Crystal record: Ba6Sr2Pd (Fm-3m)

The starting structure is a calculated one from the Alexandria database (agm005596089).

Method
Structure relaxed by r2SCAN in our DFT code. Relaxed separately: PBEsol (our DFT code) and the machine-learned potential SevenNet-l3i5.

Computing times, on virtual CPUs of a shared AMD EPYC server
Method | k-points | One run
r2SCAN (our DFT code) | 4×4×4 | 40 s on 1 CPU
r2SCAN (VASP) | 4×4×4 | not given
PBEsol (our DFT code) | 4×4×4 | 26 s on 1 CPU
r2SCAN+SOC (our DFT code) | 4×4×4 | 60 s on 2 CPUs
HISS (our DFT code) | 2×2×2 | 68 s on 1 CPU
HSE06 (VASP) | 2×2×2 | not given
SevenNet-l3i5 | n/a | under 1 s on 1 CPU
One run is the wall time to compute the 9-atom cell from scratch, at fixed geometry with those k-points, plus any analysis of its bands, orbitals and charges, which differs between methods. Semilocal runs correct the energies, forces and stresses of HISS (our DFT code) and HSE06 (VASP) for a coarse k-mesh, and a single run's time leaves them out.

Structure
data_Ba6Sr2Pd
_symmetry_space_group_name_H-M 'Fm-3m'
_symmetry_Int_Tables_number 225
_cell_length_a 12.84
_cell_length_b 12.84
_cell_length_c 12.84
_cell_angle_alpha 90
_cell_angle_beta 90
_cell_angle_gamma 90
loop_
_atom_site_label
_atom_site_fract_x
_atom_site_fract_y
_atom_site_fract_z
Sr1 0.25 0.25 0.25
Pd1 0 0 0
Ba1 0 0 0.2449

Properties
Property | r2SCAN | PBEsol | SevenNet-l3i5
Formation energy (eV/atom) | −0.155 | −0.141 | −0.177
Volume per atom (Å³) | 58.80 | 53.66 | 60.12
Bulk modulus (GPa) | n/a | 11 | 27
Shear modulus (GPa) | n/a | 6 | 11
Debye temperature from elasticity (K) | n/a | 107 | 156
Highest TO phonon at Γ (cm⁻¹) | n/a | 104 | 115

It has no band gap in r2SCAN. It has none in HISS or HSE06 either. The hybrid HSE06 in our DFT code has no result, as its electronic state failed the program's own checks.

Stability
At 0 K, PBEsol finds no imaginary vibration at the zone centre.